Relaxed structures from a DFT study of interstitial Zn in MoS2 (R3m)

They can include metastable forms and reference structures, such as a clean host or a free molecule. Learned potentials proposed many of the starting structures, and made any amorphous part.

A periodic cell (Mo16S32Zn, charge +2), relaxed in r2SCAN+rVV10:
49
Lattice="6.3508 -3.6667 -6.1949 0 7.3333 -6.1949 6.3508 3.6667 6.1949" pbc="T T T"
Zn 7.938 4.554 -9.158
S 6.296 3.611 -7.701
S 4.766 6.394 -7.741
Mo 4.752 -0.931 -6.152
Mo 6.352 1.79 -6.157
Mo 1.589 4.545 -6.159
Mo 4.744 4.575 -6.164
Mo 7.94 4.561 -6.158
Mo 3.182 7.309 -6.21
Mo 6.33 7.321 -6.163
Mo 9.55 7.321 -6.163
Mo 3.176 1.811 -6.145
S 1.59 6.418 -4.653
S 6.376 -1.871 -4.645
S 4.763 0.896 -4.591
S 7.94 0.878 -4.607
S 3.178 3.647 -4.597
S 6.346 3.647 -4.615
S 9.533 3.648 -4.615
S 4.747 6.405 -4.615
S 7.94 6.399 -4.617
S 11.133 6.405 -4.614
S 7.94 -0.879 -1.506
S 3.197 1.827 -1.545
S 6.351 1.832 -1.515
S 9.528 1.832 -1.515
S 12.683 1.827 -1.544
S 1.589 4.566 -1.534
S 4.779 4.554 -1.514
S 7.94 4.563 -1.505
S 11.101 4.553 -1.513
S 3.233 7.278 -1.506
S 6.366 7.3 -1.519
S 9.513 7.3 -1.519
S 7.94 10.038 -1.549
S 4.763 10.061 -1.546
Mo 1.589 2.736 -0.008
Mo 4.776 2.736 0.043
Mo 3.177 5.456 0.038
Mo 6.352 5.478 0.05
Mo 4.785 8.242 0.031
Mo 6.347 10.975 -0.015
Mo 7.94 2.725 0.051
S 3.153 1.795 1.55
S 6.351 1.808 1.599
S 9.528 1.808 1.599
S 4.766 4.562 1.603
S 7.939 4.561 1.609
S 6.35 7.314 1.598

A periodic cell (Mo16S32Zn), relaxed in r2SCAN+rVV10:
49
Lattice="6.3508 -3.6667 -6.1949 0 7.3333 -6.1949 6.3508 3.6667 6.1949" pbc="T T T"
Zn 7.935 4.576 -9.217
S 4.774 0.93 -7.723
S 7.939 0.934 -7.733
S 3.188 3.662 -7.738
S 6.337 3.658 -7.659
S 9.542 3.657 -7.659
S 4.779 6.409 -7.722
S 7.939 6.428 -7.674
S 11.098 6.408 -7.723
Mo 3.175 1.836 -6.176
Mo 6.36 1.812 -6.137
Mo 9.52 1.812 -6.138
Mo 4.741 4.594 -6.141
Mo 7.941 4.586 -6.082
Mo 11.138 4.593 -6.142
Mo 6.348 7.34 -6.139
Mo 9.531 7.338 -6.139
S 6.356 -1.838 -4.655
S 1.588 6.423 -4.651
S 4.75 0.894 -4.618
S 7.94 0.883 -4.6
S 3.15 3.667 -4.609
S 6.326 3.655 -4.568
S 9.554 3.655 -4.568
S 4.737 6.435 -4.61
S 7.94 6.445 -4.557
S 11.142 6.434 -4.61
S 3.182 1.838 -1.57
S 6.367 1.819 -1.537
S 9.514 1.819 -1.536
S 4.755 4.597 -1.53
S 7.94 4.58 -1.539
S 6.341 7.329 -1.543
Mo 3.165 -0.003 -0.016
Mo 4.785 2.75 -0.018
Mo 7.94 2.748 0.022
Mo 11.096 2.749 -0.017
Mo 1.589 2.751 -0.011
Mo 6.355 5.502 0.019
Mo 7.94 8.235 -0.016
S 3.173 1.83 1.542
S 6.351 1.849 1.589
S 9.529 1.848 1.589
S 4.78 4.561 1.576
S 7.94 4.586 1.574
S 6.38 7.333 1.585
S 7.939 2.735 4.608
S 6.347 5.504 4.625
Mo 6.362 3.662 6.178

A periodic cell (Mo16S32Zn, charge +1, atomic moments summing to 0.8 μB), relaxed in r2SCAN+rVV10:
49
Lattice="6.3508 -3.6667 -6.1949 0 7.3333 -6.1949 6.3508 3.6667 6.1949" pbc="T T T"
Zn 7.938 4.557 -9.168
S 4.759 0.897 -7.715
S 6.31 3.621 -7.685
S 4.769 6.393 -7.729
S 7.94 6.441 -7.692
Mo 3.176 1.813 -6.157
Mo 4.742 4.573 -6.152
Mo 3.175 7.309 -6.204
Mo 6.337 7.321 -6.151
Mo 9.542 7.321 -6.151
Mo 6.356 1.79 -6.149
Mo 9.524 1.79 -6.149
Mo 7.94 4.564 -6.127
S 6.366 -1.864 -4.643
S 4.759 0.886 -4.602
S 7.94 0.874 -4.603
S 3.166 3.647 -4.6
S 6.34 3.642 -4.597
S 9.539 3.642 -4.597
S 1.589 6.41 -4.644
S 4.745 6.406 -4.61
S 7.94 6.408 -4.592
S 11.135 6.406 -4.61
S 3.188 1.821 -1.553
S 12.691 1.821 -1.552
S 7.939 10.044 -1.56
S 6.359 1.818 -1.524
S 9.522 1.817 -1.523
S 1.589 4.569 -1.537
S 4.77 4.564 -1.521
S 7.94 4.561 -1.518
S 3.218 7.287 -1.49
S 6.355 7.303 -1.528
S 9.524 7.303 -1.529
S 4.758 10.059 -1.535
Mo 1.589 2.733 -0.005
Mo 4.78 2.733 0.014
Mo 7.94 2.727 0.04
Mo 11.1 2.732 0.015
Mo 6.352 5.479 0.038
Mo 4.786 8.24 0.042
Mo 7.94 8.213 0.012
Mo 6.354 10.976 -0.009
S 3.164 1.803 1.552
S 6.351 1.816 1.597
S 9.528 1.816 1.598
S 4.77 4.552 1.592
S 7.94 4.563 1.594
S 6.363 7.314 1.595

A periodic cell (Mo32S64Zn), relaxed in r2SCAN+rVV10:
97
Lattice="-12.7017 0 0 -6.3508 -11 0 -6.3508 -3.6667 12.3898" pbc="T T T"
Mo -19.048 -10.995 0.029
Mo -15.882 -10.998 0.03
Mo -17.468 -8.255 0.028
Mo -14.293 -8.251 0.032
Mo -7.937 -8.25 0.031
Mo -11.114 -8.248 0.031
Mo -12.702 -5.499 0.033
Mo -9.527 -5.5 0.034
Mo -11.115 -2.747 0.034
Mo -12.72 -10.997 0.064
Mo -9.509 -10.995 0.064
Mo -15.88 -5.51 0.063
Mo -6.349 -5.516 0.063
Mo -4.763 -2.751 0.111
Mo -14.279 -2.74 0.066
Mo -7.952 -2.738 0.066
S -15.883 -9.168 1.582
S -12.706 -9.155 1.594
S -9.523 -9.154 1.596
S -6.348 -9.168 1.584
S -14.282 -6.425 1.595
S -11.115 -6.417 1.582
S -7.947 -6.427 1.597
S -4.762 -6.436 1.603
S -12.69 -3.67 1.598
S -9.54 -3.669 1.598
S -6.369 -3.677 1.63
S -3.158 -3.677 1.633
S -11.116 -0.912 1.584
S -7.957 -0.904 1.606
S -4.763 -0.896 1.627
S -1.569 -0.906 1.605
S -19.047 -10.999 4.636
S -15.881 -10.999 4.637
S -12.714 -11.011 4.611
S -9.514 -11.01 4.611
S -17.464 -8.255 4.635
S -14.306 -8.261 4.613
S -11.113 -8.259 4.589
S -7.921 -8.26 4.613
S -15.892 -5.503 4.607
S -12.708 -5.494 4.588
S -9.519 -5.494 4.589
S -6.336 -5.502 4.609
S -14.292 -2.735 4.609
S -11.113 -2.73 4.616
S -7.934 -2.735 4.61
S -4.763 -2.748 4.628
Mo -11.119 -10.103 6.132
Mo -12.706 -7.333 6.143
Mo -9.522 -7.333 6.143
Mo -14.308 -4.577 6.132
Mo -11.114 -4.58 6.144
Mo -7.924 -4.573 6.132
Mo -17.465 -10.083 6.192
Mo -14.287 -10.087 6.18
Mo -7.941 -10.085 6.178
Mo -15.878 -7.326 6.177
Mo -6.351 -7.328 6.177
Mo -4.763 -4.584 6.172
Mo -12.705 -1.836 6.179
Mo -9.523 -1.835 6.181
Mo -6.352 -1.832 6.176
Mo -3.175 -1.833 6.175
S -19.059 -11.005 7.742
S -15.871 -11.005 7.743
S -12.692 -11.001 7.731
S -9.54 -10.999 7.723
S -17.465 -8.24 7.74
S -14.284 -8.246 7.722
S -11.114 -8.249 7.698
S -7.944 -8.247 7.723
S -15.875 -5.49 7.728
S -12.701 -5.502 7.7
S -9.527 -5.502 7.702
S -6.354 -5.489 7.724
S -14.297 -2.763 7.724
S -11.115 -2.758 7.726
S -7.932 -2.759 7.728
S -4.763 -2.751 7.73
Zn -11.118 -6.419 9.34
S -22.23 -12.834 10.862
S -19.054 -12.841 10.876
S -15.875 -12.84 10.874
S -12.702 -12.833 10.857
S -20.647 -10.08 10.875
S -17.465 -10.081 10.864
S -14.284 -10.081 10.874
S -11.114 -10.084 10.881
S -19.057 -7.328 10.876
S -15.873 -7.328 10.877
S -12.717 -7.341 10.915
S -9.512 -7.339 10.91
S -17.465 -4.583 10.861
S -14.293 -4.584 10.878
S -11.113 -4.567 10.914
S -7.934 -4.583 10.88

A periodic cell (Mo32S64Zn, charge +1, atomic moments summing to 0.8 μB), relaxed in r2SCAN+rVV10:
97
Lattice="-12.7017 0 0 -6.3508 -11 0 -6.3508 -3.6667 12.3898" pbc="T T T"
Mo -19.049 -10.998 0.008
Mo -15.882 -10.999 0.009
Mo -12.722 -10.996 0.03
Mo -9.507 -10.995 0.03
Mo -17.466 -8.255 0.009
Mo -14.292 -8.252 0.012
Mo -11.114 -8.252 0.012
Mo -7.938 -8.252 0.012
Mo -15.881 -5.519 0.03
Mo -12.703 -5.5 0.013
Mo -9.525 -5.5 0.014
Mo -6.348 -5.521 0.03
Mo -14.275 -2.738 0.03
Mo -11.115 -2.749 0.013
Mo -7.955 -2.738 0.03
Mo -4.763 -2.752 0.059
S -15.882 -9.17 1.564
S -12.706 -9.161 1.573
S -9.522 -9.161 1.573
S -6.348 -9.17 1.565
S -14.286 -6.425 1.573
S -11.114 -6.418 1.564
S -7.943 -6.426 1.574
S -4.763 -6.434 1.58
S -12.694 -3.668 1.574
S -9.535 -3.668 1.574
S -6.361 -3.674 1.585
S -3.165 -3.674 1.587
S -11.115 -0.913 1.565
S -7.953 -0.909 1.58
S -4.763 -0.906 1.584
S -1.573 -0.91 1.58
S -19.048 -11.001 4.623
S -15.879 -11.001 4.623
S -12.707 -11.012 4.609
S -9.52 -11.011 4.609
S -17.464 -8.255 4.623
S -14.305 -8.261 4.603
S -11.113 -8.266 4.589
S -7.922 -8.261 4.603
S -15.887 -5.501 4.607
S -12.713 -5.493 4.589
S -9.514 -5.494 4.59
S -6.34 -5.501 4.608
S -4.763 -2.751 4.621
S -14.294 -2.742 4.608
S -11.113 -2.733 4.605
S -7.932 -2.743 4.609
Mo -11.116 -10.105 6.145
Mo -12.71 -7.338 6.134
Mo -9.518 -7.338 6.134
Mo -14.307 -4.576 6.145
Mo -11.114 -4.577 6.135
Mo -7.922 -4.575 6.145
Mo -17.465 -10.084 6.179
Mo -14.287 -10.087 6.169
Mo -7.941 -10.086 6.169
Mo -15.877 -7.33 6.168
Mo -6.351 -7.331 6.168
Mo -4.763 -4.585 6.17
Mo -12.705 -1.837 6.169
Mo -9.523 -1.836 6.17
Mo -6.352 -1.834 6.172
Mo -3.175 -1.835 6.171
S -19.057 -11.004 7.73
S -15.872 -11.004 7.73
S -12.698 -11.004 7.724
S -9.532 -11.004 7.721
S -17.465 -8.245 7.729
S -14.285 -8.249 7.713
S -11.114 -8.246 7.689
S -7.943 -8.249 7.714
S -15.878 -5.497 7.724
S -12.697 -5.505 7.69
S -9.532 -5.506 7.691
S -6.35 -5.497 7.722
S -14.295 -2.755 7.722
S -11.114 -2.757 7.715
S -7.934 -2.754 7.723
S -4.763 -2.752 7.728
Zn -11.116 -6.421 9.36
S -22.229 -12.835 10.842
S -12.701 -12.834 10.841
S -17.464 -10.084 10.847
S -17.464 -4.584 10.842
S -19.057 -12.834 10.852
S -15.872 -12.834 10.851
S -20.642 -10.088 10.852
S -14.287 -10.089 10.852
S -11.114 -10.094 10.854
S -12.735 -7.354 10.879
S -9.493 -7.353 10.877
S -19.049 -7.33 10.852
S -15.88 -7.33 10.852
S -14.298 -4.58 10.853
S -7.929 -4.58 10.853
S -11.113 -4.546 10.879

A periodic cell (Mo32S64Zn, charge +2), relaxed in r2SCAN+rVV10:
97
Lattice="-12.7017 0 0 -6.3508 -11 0 -6.3508 -3.6667 12.3898" pbc="T T T"
Mo -12.721 -10.993 0.004
Mo -9.507 -10.993 0.004
Mo -14.291 -8.252 0.001
Mo -11.114 -8.253 0.002
Mo -7.936 -8.252 0.001
Mo -15.88 -5.521 0.005
Mo -12.703 -5.499 0.002
Mo -9.525 -5.499 0.002
Mo -6.348 -5.521 0.005
Mo -4.763 -2.75 0.014
Mo -14.273 -2.737 0.004
Mo -11.114 -2.747 0
Mo -7.955 -2.737 0.004
S -15.881 -9.17 1.552
S -12.706 -9.165 1.558
S -9.522 -9.165 1.558
S -6.347 -9.169 1.553
S -14.289 -6.422 1.559
S -11.114 -6.417 1.555
S -7.939 -6.422 1.558
S -4.763 -6.429 1.562
S -12.698 -3.664 1.558
S -9.53 -3.664 1.558
S -6.354 -3.669 1.55
S -3.172 -3.669 1.551
S -11.114 -0.912 1.552
S -7.948 -0.911 1.561
S -4.763 -0.913 1.55
S -1.577 -0.911 1.561
S -19.05 -11 4.615
S -15.875 -11 4.616
S -12.698 -11.008 4.615
S -9.528 -11.008 4.614
S -14.302 -8.258 4.599
S -11.113 -8.269 4.594
S -7.923 -8.258 4.599
S -17.463 -8.249 4.616
S -15.881 -5.494 4.615
S -12.716 -5.491 4.595
S -9.509 -5.49 4.596
S -6.344 -5.493 4.616
S -4.762 -2.75 4.622
S -14.296 -2.75 4.615
S -11.112 -2.734 4.599
S -7.929 -2.749 4.616
Mo -12.711 -7.34 6.13
Mo -9.514 -7.34 6.13
Mo -11.113 -4.571 6.13
Mo -17.463 -10.083 6.17
Mo -14.285 -10.084 6.166
Mo -11.113 -10.098 6.169
Mo -7.939 -10.084 6.165
Mo -15.874 -7.331 6.167
Mo -6.349 -7.331 6.166
Mo -14.3 -4.577 6.17
Mo -7.925 -4.576 6.17
Mo -4.761 -4.583 6.176
Mo -12.702 -1.835 6.166
Mo -9.523 -1.835 6.166
Mo -6.349 -1.833 6.176
Mo -3.174 -1.834 6.175
S -19.053 -11.001 7.722
S -15.873 -11.001 7.723
S -12.702 -11.003 7.726
S -9.522 -11.004 7.725
S -17.463 -8.247 7.723
S -14.282 -8.247 7.714
S -11.112 -8.234 7.688
S -7.942 -8.247 7.712
S -15.88 -5.501 7.727
S -12.685 -5.509 7.689
S -9.541 -5.51 7.689
S -6.345 -5.5 7.726
S -11.112 -2.755 7.713
S -4.762 -2.75 7.733
S -14.29 -2.746 7.726
S -7.935 -2.746 7.726
Zn -11.115 -6.421 9.371
S -22.228 -12.833 10.83
S -19.058 -12.826 10.837
S -15.871 -12.826 10.837
S -12.701 -12.833 10.83
S -20.637 -10.092 10.837
S -17.465 -10.084 10.838
S -14.293 -10.093 10.838
S -11.114 -10.096 10.833
S -19.043 -7.332 10.837
S -15.887 -7.332 10.836
S -17.465 -4.583 10.829
S -14.3 -4.577 10.831
S -7.927 -4.577 10.831
S -12.75 -7.362 10.851
S -9.477 -7.362 10.851
S -11.114 -4.528 10.85
Mo -11.114 -11.921 12.385
Mo -15.879 -3.665 12.384
Mo -6.348 -3.665 12.384

A periodic cell (Mo16S32Zn, charge +2), relaxed in r2SCAN+rVV10:
49
Lattice="6.3508 -3.6667 -6.1949 0 7.3333 -6.1949 6.3508 3.6667 6.1949" pbc="T T T"
Mo 6.396 3.695 -12.337
S 6.355 3.67 -7.767
S 11.112 6.418 -7.547
Mo 7.917 -0.893 -6.223
Mo 6.345 1.835 -6.216
Mo 9.494 1.837 -6.222
Mo 1.588 4.583 -6.196
Mo 4.762 4.58 -6.215
Mo 7.935 4.582 -6.196
Mo 3.187 7.304 -6.222
Mo 6.336 7.302 -6.223
Mo 11.113 4.53 -6.143
Mo 9.477 7.361 -6.143
S 4.761 0.928 -4.655
S 7.921 0.925 -4.659
S 3.185 3.66 -4.653
S 6.338 3.66 -4.654
S 4.762 6.398 -4.656
S 6.351 -1.792 -4.624
S 9.491 3.644 -4.626
S 1.622 6.4 -4.624
S 7.901 6.399 -4.625
S 11.112 6.418 -4.608
S 4.761 -0.934 -1.594
S 7.947 -0.918 -1.553
S 3.172 1.832 -1.572
S 6.352 1.831 -1.573
S 9.53 1.825 -1.555
S 1.572 4.591 -1.593
S 4.761 4.585 -1.572
S 7.952 4.592 -1.595
S 11.113 4.577 -1.574
S 3.179 7.341 -1.551
S 6.345 7.342 -1.551
S 9.52 7.337 -1.573
Mo 4.762 2.749 -0.036
Mo 7.959 2.774 -0.03
Mo 11.113 2.751 -0.003
Mo 6.381 5.504 -0.029
Mo 9.53 5.502 -0.022
S 3.082 1.782 1.512
S 6.445 1.779 1.512
S 7.954 4.592 1.535
S 4.763 4.686 1.514
S 9.524 1.874 1.57
S 6.383 7.31 1.569
Zn 4.774 2.738 2.696
S 7.927 2.75 4.643
S 6.345 5.492 4.641

A periodic cell (Mo16S32Zn, charge +1, net moment 1 μB), relaxed in HSE06:
49
Lattice="6.3508 -3.6667 -6.1949 0 7.3333 -6.1949 6.3508 3.6667 6.1949" pbc="T T T"
Zn 7.938 4.557 -9.168
S 4.758 0.897 -7.696
S 7.939 0.903 -7.712
S 3.172 3.637 -7.704
S 6.309 3.621 -7.666
S 4.769 6.394 -7.71
S 7.939 6.442 -7.672
S 11.109 6.393 -7.711
Mo 3.176 1.812 -6.157
Mo 4.743 4.573 -6.152
Mo 3.175 7.309 -6.204
Mo 6.338 7.321 -6.151
Mo 9.543 7.32 -6.151
Mo 6.356 1.789 -6.149
Mo 9.524 1.789 -6.149
Mo 7.941 4.563 -6.127
S 6.366 -1.864 -4.662
S 1.589 6.41 -4.663
S 4.759 0.886 -4.621
S 7.94 0.874 -4.622
S 3.166 3.647 -4.619
S 6.341 3.642 -4.616
S 9.539 3.642 -4.616
S 4.745 6.406 -4.629
S 7.94 6.408 -4.611
S 11.135 6.406 -4.629
S 3.188 1.822 -1.533
S 6.358 1.819 -1.505
S 9.521 1.818 -1.504
S 12.691 1.822 -1.533
S 4.769 4.565 -1.502
S 7.939 4.561 -1.499
S 3.218 7.288 -1.471
S 6.355 7.304 -1.509
S 7.939 10.045 -1.541
Mo 1.59 2.732 -0.005
Mo 4.781 2.732 0.014
Mo 7.94 2.726 0.04
Mo 11.1 2.732 0.015
Mo 6.353 5.479 0.038
Mo 4.786 8.239 0.042
Mo 7.94 8.212 0.012
Mo 6.354 10.975 -0.009
S 3.164 1.803 1.533
S 6.351 1.816 1.578
S 9.528 1.816 1.579
S 4.77 4.552 1.573
S 7.94 4.563 1.575
S 6.363 7.314 1.575

A periodic cell (Mo16S32Zn, charge +1, net moment 1 μB), relaxed in DD-RSH-CAM:
49
Lattice="6.3508 -3.6667 -6.1949 0 7.3333 -6.1949 6.3508 3.6667 6.1949" pbc="T T T"
Zn 7.939 4.558 -9.178
S 4.759 0.898 -7.696
S 7.939 0.904 -7.71
S 3.174 3.637 -7.705
S 6.311 3.623 -7.658
S 4.769 6.393 -7.709
S 7.939 6.441 -7.663
S 11.108 6.393 -7.709
Mo 3.176 1.812 -6.159
Mo 3.177 7.309 -6.205
Mo 6.357 1.787 -6.146
Mo 9.524 1.787 -6.146
Mo 4.74 4.574 -6.15
Mo 7.941 4.561 -6.117
Mo 6.333 7.322 -6.149
Mo 9.547 7.321 -6.149
S 6.361 -1.86 -4.67
S 1.589 6.406 -4.669
S 4.757 0.885 -4.623
S 7.94 0.873 -4.623
S 3.164 3.644 -4.62
S 6.336 3.639 -4.611
S 9.543 3.639 -4.61
S 4.744 6.407 -4.629
S 7.94 6.413 -4.609
S 11.136 6.407 -4.628
S 3.189 1.823 -1.534
S 6.359 1.817 -1.507
S 9.52 1.816 -1.505
S 12.689 1.822 -1.534
S 4.768 4.565 -1.502
S 7.939 4.562 -1.501
S 3.216 7.29 -1.462
S 6.353 7.304 -1.509
S 7.939 10.045 -1.54
Mo 1.589 2.734 -0.008
Mo 4.785 2.733 0.013
Mo 7.94 2.726 0.036
Mo 11.096 2.733 0.014
Mo 6.354 5.478 0.036
Mo 4.789 8.241 0.045
Mo 7.941 8.207 0.011
Mo 6.352 10.975 -0.011
S 3.168 1.806 1.525
S 6.353 1.819 1.577
S 9.527 1.819 1.577
S 4.772 4.551 1.571
S 7.94 4.563 1.573
S 6.365 7.311 1.575

A periodic cell (Mo16S32Zn, charge +2), relaxed in HSE06:
49
Lattice="6.3508 -3.6667 -6.1949 0 7.3333 -6.1949 6.3508 3.6667 6.1949" pbc="T T T"
Zn 7.938 4.554 -9.158
S 4.749 0.888 -7.686
S 7.939 0.9 -7.707
S 3.162 3.634 -7.692
S 6.295 3.612 -7.679
S 4.766 6.395 -7.719
S 11.113 6.395 -7.719
Mo 4.753 -0.931 -6.152
Mo 6.352 1.789 -6.157
Mo 1.589 4.544 -6.159
Mo 4.745 4.574 -6.164
Mo 7.94 4.56 -6.158
Mo 3.182 7.308 -6.21
Mo 6.33 7.321 -6.163
Mo 9.55 7.32 -6.163
Mo 3.177 1.81 -6.145
S 6.377 -1.871 -4.667
S 1.59 6.418 -4.675
S 4.763 0.896 -4.613
S 7.94 0.878 -4.629
S 3.178 3.648 -4.619
S 6.346 3.647 -4.637
S 9.533 3.648 -4.637
S 4.747 6.405 -4.637
S 7.94 6.399 -4.639
S 11.133 6.405 -4.636
S 7.939 -0.878 -1.484
S 3.196 1.828 -1.523
S 6.351 1.833 -1.493
S 9.528 1.832 -1.493
S 12.682 1.828 -1.522
S 4.778 4.555 -1.492
S 7.939 4.563 -1.484
S 3.232 7.278 -1.484
S 6.365 7.301 -1.497
S 7.939 10.038 -1.527
Mo 1.589 2.735 -0.008
Mo 4.777 2.736 0.043
Mo 3.177 5.456 0.038
Mo 6.352 5.477 0.05
Mo 4.785 8.241 0.031
Mo 6.348 10.974 -0.015
Mo 7.94 2.725 0.051
S 3.153 1.795 1.528
S 6.351 1.808 1.577
S 9.528 1.808 1.577
S 4.766 4.562 1.582
S 7.939 4.561 1.587
S 6.35 7.314 1.576

A periodic cell (Mo16S32Zn, charge +1, atomic moments summing to 0.8 μB), relaxed in HSE06:
49
Lattice="6.3508 -3.6667 -6.1949 0 7.3333 -6.1949 6.3508 3.6667 6.1949" pbc="T T T"
Zn 7.938 4.557 -9.168
S 4.758 0.897 -7.693
S 7.939 0.903 -7.71
S 3.172 3.636 -7.702
S 6.309 3.621 -7.663
S 4.769 6.394 -7.708
S 7.939 6.442 -7.67
S 11.109 6.393 -7.708
Mo 3.176 1.812 -6.157
Mo 4.743 4.573 -6.152
Mo 3.175 7.309 -6.204
Mo 6.338 7.321 -6.151
Mo 9.543 7.32 -6.151
Mo 6.356 1.789 -6.149
Mo 9.524 1.789 -6.149
Mo 7.94 4.563 -6.127
S 6.366 -1.864 -4.665
S 1.589 6.41 -4.666
S 4.759 0.886 -4.624
S 7.94 0.874 -4.625
S 3.166 3.647 -4.622
S 6.341 3.642 -4.618
S 9.539 3.642 -4.618
S 4.745 6.406 -4.632
S 7.94 6.408 -4.614
S 11.135 6.406 -4.631
S 3.188 1.822 -1.531
S 6.358 1.819 -1.502
S 9.521 1.818 -1.501
S 12.691 1.822 -1.53
S 4.769 4.565 -1.499
S 7.939 4.561 -1.496
S 3.218 7.288 -1.468
S 6.355 7.304 -1.506
S 7.939 10.045 -1.539
Mo 1.589 2.732 -0.005
Mo 4.781 2.732 0.014
Mo 7.94 2.726 0.04
Mo 11.1 2.732 0.015
Mo 6.353 5.479 0.038
Mo 4.786 8.239 0.042
Mo 7.94 8.212 0.012
Mo 6.354 10.975 -0.009
S 3.164 1.803 1.53
S 6.351 1.817 1.576
S 9.528 1.816 1.576
S 4.77 4.552 1.571
S 7.94 4.563 1.573
S 6.363 7.314 1.573

A periodic cell (Mo16S32Zn), relaxed in HSE06:
49
Lattice="6.3508 -3.6667 -6.1949 0 7.3333 -6.1949 6.3508 3.6667 6.1949" pbc="T T T"
Zn 7.935 4.576 -9.217
S 4.774 0.931 -7.702
S 7.939 0.935 -7.711
S 3.188 3.663 -7.716
S 4.779 6.41 -7.7
S 7.939 6.429 -7.652
S 11.098 6.408 -7.702
S 6.336 3.658 -7.637
S 9.541 3.658 -7.637
Mo 3.175 1.835 -6.176
Mo 6.361 1.812 -6.137
Mo 9.52 1.812 -6.138
Mo 4.741 4.593 -6.141
Mo 7.941 4.586 -6.082
Mo 11.138 4.592 -6.142
Mo 6.348 7.339 -6.139
Mo 9.531 7.337 -6.139
S 6.356 -1.838 -4.676
S 1.588 6.423 -4.673
S 4.75 0.894 -4.64
S 7.94 0.883 -4.621
S 3.15 3.667 -4.631
S 6.326 3.655 -4.59
S 9.554 3.655 -4.59
S 4.737 6.435 -4.632
S 7.94 6.445 -4.579
S 11.142 6.434 -4.632
S 7.939 10.069 -1.565
S 3.181 1.839 -1.548
S 6.367 1.82 -1.515
S 9.514 1.819 -1.514
S 12.697 1.838 -1.549
S 4.755 4.598 -1.508
S 7.94 4.581 -1.517
S 6.341 7.33 -1.521
Mo 3.166 -0.004 -0.016
Mo 1.589 2.75 -0.011
Mo 4.785 2.749 -0.018
Mo 7.941 2.747 0.022
Mo 11.096 2.748 -0.017
Mo 6.355 5.501 0.019
Mo 7.94 8.234 -0.016
S 3.173 1.83 1.52
S 6.351 1.849 1.568
S 9.529 1.848 1.567
S 4.78 4.561 1.555
S 7.94 4.586 1.552
S 6.38 7.333 1.563
Mo 6.363 3.661 6.178

A periodic cell (Mo16S32Zn, charge +2), relaxed in DD-RSH-CAM:
49
Lattice="6.3508 -3.6667 -6.1949 0 7.3333 -6.1949 6.3508 3.6667 6.1949" pbc="T T T"
Zn 7.938 4.554 -9.158
S 4.749 0.888 -7.685
S 7.939 0.9 -7.707
S 3.162 3.634 -7.691
S 6.295 3.612 -7.678
S 4.766 6.395 -7.718
S 11.113 6.395 -7.718
Mo 4.753 -0.932 -6.152
Mo 6.352 1.789 -6.157
Mo 1.589 4.544 -6.159
Mo 4.745 4.574 -6.164
Mo 7.94 4.56 -6.158
Mo 3.182 7.308 -6.21
Mo 6.33 7.32 -6.163
Mo 9.55 7.32 -6.163
Mo 3.177 1.81 -6.145
S 6.376 -1.871 -4.668
S 1.59 6.418 -4.676
S 4.763 0.896 -4.614
S 7.94 0.878 -4.63
S 3.178 3.647 -4.62
S 6.346 3.647 -4.638
S 9.533 3.648 -4.638
S 4.747 6.405 -4.637
S 7.94 6.399 -4.64
S 11.133 6.405 -4.637
S 7.939 -0.878 -1.483
S 3.196 1.828 -1.522
S 6.351 1.833 -1.493
S 9.528 1.832 -1.492
S 12.682 1.828 -1.521
S 4.778 4.555 -1.491
S 7.939 4.564 -1.483
S 3.232 7.279 -1.483
S 6.365 7.301 -1.496
S 7.939 10.038 -1.526
Mo 1.589 2.735 -0.008
Mo 4.777 2.735 0.043
Mo 3.177 5.456 0.038
Mo 6.352 5.477 0.05
Mo 4.785 8.241 0.031
Mo 6.348 10.974 -0.015
Mo 7.94 2.725 0.051
S 3.153 1.795 1.527
S 6.351 1.808 1.576
S 9.528 1.808 1.577
S 4.766 4.562 1.581
S 7.94 4.561 1.586
S 6.35 7.314 1.575

A periodic cell (Mo16S32Zn, charge +1, atomic moments summing to 0.8 μB), relaxed in DD-RSH-CAM:
49
Lattice="6.3508 -3.6667 -6.1949 0 7.3333 -6.1949 6.3508 3.6667 6.1949" pbc="T T T"
Zn 7.939 4.563 -9.173
S 4.759 0.898 -7.694
S 7.939 0.904 -7.708
S 3.174 3.637 -7.702
S 6.31 3.624 -7.654
S 4.77 6.393 -7.706
S 7.939 6.443 -7.657
S 11.108 6.392 -7.706
Mo 3.176 1.812 -6.159
Mo 3.177 7.308 -6.207
Mo 6.356 1.787 -6.147
Mo 9.524 1.787 -6.147
Mo 4.739 4.574 -6.149
Mo 7.941 4.562 -6.115
Mo 6.332 7.323 -6.147
Mo 9.548 7.321 -6.147
S 6.362 -1.861 -4.674
S 1.589 6.409 -4.672
S 4.757 0.885 -4.627
S 7.94 0.872 -4.627
S 3.164 3.644 -4.623
S 6.336 3.639 -4.614
S 9.543 3.639 -4.613
S 4.743 6.407 -4.632
S 7.939 6.414 -4.611
S 11.137 6.407 -4.631
S 3.19 1.822 -1.533
S 6.359 1.816 -1.504
S 9.52 1.816 -1.502
S 12.689 1.822 -1.532
S 4.769 4.565 -1.499
S 7.939 4.561 -1.497
S 3.217 7.291 -1.459
S 6.353 7.304 -1.506
S 7.939 10.044 -1.539
Mo 1.589 2.733 -0.01
Mo 4.786 2.733 0.012
Mo 7.94 2.726 0.036
Mo 11.096 2.732 0.013
Mo 6.353 5.478 0.036
Mo 4.789 8.241 0.046
Mo 7.94 8.207 0.01
Mo 6.352 10.974 -0.012
S 3.167 1.806 1.521
S 6.352 1.819 1.574
S 9.527 1.819 1.574
S 4.772 4.551 1.568
S 7.94 4.563 1.57
S 6.366 7.311 1.572
